Relaxed structures: MgCdCu2O4

Shear strain was applied to MgCdCu2O4 between [010] and [100]. The strain is the decrease of the right angle between them, in hundredths of a radian. Indices refer to the conventional cell of the ordered crystal (Pm). Only the atoms relaxed in the strained cells.

MgCdCu2O4 (Pm), spin-polarized, relaxed in r2SCAN (doubtful):
{"group": "Pm", "cell": {"a": 5.194, "b": 3.424, "c": 5.588, "beta": 95.95}, "sites": [["Cd", "1a", 0.5096, 0, 0.6515], ["Cu", "1b", 0.0296, 0.5, 0.8499], ["Cu", "1b", 0.4793, 0.5, 0.1425], ["Mg", "1a", 0.9875, 0, 0.3235], ["O", "1a", 0.0843, 0, 0.6791], ["O", "1a", 0.6024, 0, 0.2794], ["O", "1b", 0.1251, 0.5, 0.2123], ["O", "1b", 0.6609, 0.5, 0.8619]]}

MgCdCu2O4 (Pm), +1.2% shear strain between [010] and [100], spin-polarized, relaxed in r2SCAN (doubtful):
8
Lattice="0.0327 5.1955 -0.0081 3.4233 0.0196 0 -0.0037 -0.5866 -5.5591" pbc="T T T"
O 1.724 2.938 -4.798
Cu 1.704 -0.335 -4.728
O 3.42 0.06 -3.774
Cd 0.017 2.266 -3.626
Mg 0.039 4.941 -1.806
O 3.441 2.985 -1.558
O 1.717 0.534 -1.18
Cu 1.73 2.416 -0.795

MgCdCu2O4 (Pm), +2.4% shear strain between [010] and [100], spin-polarized, relaxed in r2SCAN (doubtful):
8
Lattice="0.0654 5.1955 -0.0081 3.4233 0.0392 -0.0001 -0.0075 -0.5866 -5.5591" pbc="T T T"
O 1.734 2.948 -4.799
Cu 1.696 -0.325 -4.726
O 3.416 0.081 -3.773
Cd 0.031 2.266 -3.627
Mg 0.081 4.94 -1.806
O 3.458 3.005 -1.56
O 1.725 0.544 -1.178
Cu 1.749 2.426 -0.796
